Relaxed structures: Zn3S2Te

Films of Zn3S2Te were cut with (010) or (100) faces. Each has the bulk's composition, and bare surfaces. Indices refer to the conventional cell of the ordered crystal (Imm2). On the cubic axes of the simpler crystal in which S and Te aren't told apart, (010) is of the type {110} and (100) is of the type {110}. The in-plane lattice was held at the bulk's, and all atoms relaxed.

Zn3S2Te (Imm2), relaxed in r2SCAN+SOC:
{"group": "Imm2", "cell": {"a": 3.99, "b": 11.958, "c": 5.605}, "sites": [["S", "4d", 0, 0.1702, 0.2506], ["Te", "2b", 0, 0.5, 0.247], ["Zn", "2a", 0, 0, 0.042], ["Zn", "4d", 0, 0.3194, 0.9799]]}

The (010) surface of Zn3S2Te (Imm2), 11.9 Å film, relaxed in HSE06:
12
Lattice="5.6428 0 0 0 4.0114 0 0 0 23.2284" pbc="T T F"
S 1.427 2.006 6.474
Zn 0.403 0 6.887
Zn 2.503 2.006 8.537
Te 4.155 0 8.641
S 1.342 2.006 10.628
Zn 0.044 0 10.809
Zn 2.866 2.006 12.42
S 4.164 0 12.6
Te 1.334 2.006 14.588
Zn 5.325 0 14.691
Zn 3.225 2.006 16.342
S 4.248 0 16.755

The (010) surface of Zn3S2Te (Imm2), 11.9 Å film, relaxed in PBEsol:
12
Lattice="5.5684 0 0 0 3.9602 0 0 0 23.2284" pbc="T T F"
S 1.423 1.98 6.509
Zn 0.415 0 6.971
Zn 2.451 1.98 8.568
Te 4.093 0 8.688
S 1.319 1.98 10.636
Zn 0.043 0 10.826
Zn 2.828 1.98 12.402
S 4.104 0 12.593
Te 1.309 1.98 14.54
Zn 5.236 0 14.66
Zn 3.199 1.98 16.257
S 4.207 0 16.72

The (010) surface of Zn3S2Te (Imm2), 11.9 Å film, relaxed in r2SCAN:
12
Lattice="5.6057 0 0 0 3.9888 0 0 0 23.2284" pbc="T T F"
S 1.422 1.994 6.494
Zn 0.414 0 6.928
Zn 2.478 1.994 8.554
Te 4.124 0 8.657
S 1.33 1.994 10.634
Zn 0.042 0 10.814
Zn 2.845 1.994 12.414
S 4.133 0 12.594
Te 1.321 1.994 14.571
Zn 5.281 0 14.674
Zn 3.216 1.994 16.301
S 4.225 0 16.735

The (010) surface of Zn3S2Te (Imm2), 11.9 Å film, relaxed in r2SCAN+SOC:
12
Lattice="5.6047 0 0 0 3.99 0 0 0 23.2284" pbc="T T F"
S 1.422 1.995 6.494
Zn 0.414 0 6.927
Zn 2.477 1.995 8.555
Te 4.123 0 8.657
S 1.33 1.995 10.634
Zn 0.042 0 10.814
Zn 2.844 1.995 12.415
S 4.132 0 12.594
Te 1.321 1.995 14.571
Zn 5.28 0 14.674
Zn 3.217 1.995 16.301
S 4.224 0 16.734

The (100) surface of Zn3S2Te (Imm2), 9.9 Å film, relaxed in HSE06:
30
Lattice="12.0246 0 0 0 5.6428 0 0 0 20.9208" pbc="T T F"
Te 0 1.435 6.073
S 3.966 1.4 6.459
S 8.058 1.4 6.459
Zn 6.012 2.307 6.83
Zn 2.118 2.627 6.956
Zn 9.906 2.627 6.956
Zn 0 5.594 8.269
Te 6.012 4.331 8.415
Zn 3.854 0.192 8.451
Zn 8.171 0.192 8.451
S 2.013 4.341 8.492
S 10.011 4.341 8.492
Te 0 1.464 10.46
S 3.956 1.496 10.46
S 8.068 1.496 10.46
Zn 6.012 2.682 10.46
Zn 2.131 3.026 10.46
Zn 9.894 3.026 10.46
S 2.013 4.341 12.429
S 10.011 4.341 12.429
Zn 3.854 0.192 12.47
Zn 8.171 0.192 12.47
Te 6.012 4.331 12.506
Zn 0 5.594 12.651
Zn 2.118 2.627 13.965
Zn 9.906 2.627 13.965
Zn 6.012 2.307 14.091
S 3.966 1.4 14.461
S 8.058 1.4 14.461
Te 0 1.435 14.848

The (100) surface of Zn3S2Te (Imm2), 9.9 Å film, relaxed in PBEsol:
30
Lattice="11.8728 0 0 0 5.5684 0 0 0 20.9208" pbc="T T F"
Te 0 1.409 6.116
S 3.913 1.368 6.488
S 7.959 1.368 6.488
Zn 5.936 2.258 6.903
Zn 2.092 2.577 7.03
Zn 9.781 2.577 7.03
Zn 0 5.526 8.297
Te 5.936 4.285 8.442
Zn 3.799 0.203 8.478
Zn 8.074 0.203 8.478
S 1.987 4.294 8.521
S 9.886 4.294 8.521
Te 0 1.449 10.46
S 3.904 1.484 10.46
S 7.968 1.484 10.46
Zn 5.936 2.648 10.46
Zn 2.105 2.995 10.46
Zn 9.768 2.995 10.46
Zn 3.799 0.203 12.442
Zn 8.074 0.203 12.442
S 1.987 4.294 12.4
S 9.886 4.294 12.4
Te 5.936 4.285 12.479
Zn 0 5.526 12.624
Zn 2.092 2.577 13.891
Zn 9.781 2.577 13.891
Zn 5.936 2.258 14.018
S 3.913 1.368 14.433
S 7.959 1.368 14.433
Te 0 1.409 14.805

The (100) surface of Zn3S2Te (Imm2), 9.9 Å film, relaxed in r2SCAN:
30
Lattice="11.9565 0 0 0 5.6057 0 0 0 20.9208" pbc="T T F"
Te 0 1.425 6.09
S 3.943 1.388 6.477
S 8.014 1.388 6.477
Zn 5.978 2.278 6.867
Zn 2.106 2.601 6.992
Zn 9.851 2.601 6.992
Zn 0 5.561 8.281
Te 5.978 4.307 8.425
Zn 3.829 0.196 8.464
Zn 8.128 0.196 8.464
S 2.001 4.317 8.504
S 9.955 4.317 8.504
Te 0 1.458 10.46
S 3.933 1.49 10.46
S 8.024 1.49 10.46
Zn 5.978 2.667 10.46
Zn 2.119 3.011 10.46
Zn 9.837 3.011 10.46
S 2.001 4.317 12.417
S 9.955 4.317 12.417
Zn 3.829 0.196 12.457
Zn 8.128 0.196 12.457
Te 5.978 4.307 12.496
Zn 0 5.561 12.64
Zn 2.106 2.601 13.929
Zn 9.851 2.601 13.929
Zn 5.978 2.278 14.054
S 3.943 1.388 14.444
S 8.014 1.388 14.444
Te 0 1.425 14.831

The (100) surface of Zn3S2Te (Imm2), 9.9 Å film, relaxed in r2SCAN+SOC:
30
Lattice="11.9572 0 0 0 5.6047 0 0 0 20.9208" pbc="T T F"
Te 0 1.425 6.09
S 3.943 1.388 6.476
S 8.014 1.388 6.476
Zn 5.979 2.277 6.867
Zn 2.107 2.601 6.992
Zn 9.851 2.601 6.992
Zn 0 5.56 8.281
Te 5.979 4.306 8.424
Zn 3.829 0.196 8.464
Zn 8.128 0.196 8.464
S 2.001 4.316 8.504
S 9.956 4.316 8.504
Te 0 1.458 10.46
S 3.933 1.49 10.46
S 8.024 1.49 10.46
Zn 5.979 2.666 10.46
Zn 2.12 3.01 10.46
Zn 9.837 3.01 10.46
S 2.001 4.316 12.416
S 9.956 4.316 12.416
Zn 3.829 0.196 12.457
Zn 8.128 0.196 12.457
Te 5.979 4.306 12.496
Zn 0 5.56 12.64
Zn 2.107 2.601 13.929
Zn 9.851 2.601 13.929
Zn 5.979 2.277 14.054
S 3.943 1.388 14.444
S 8.014 1.388 14.444
Te 0 1.425 14.831
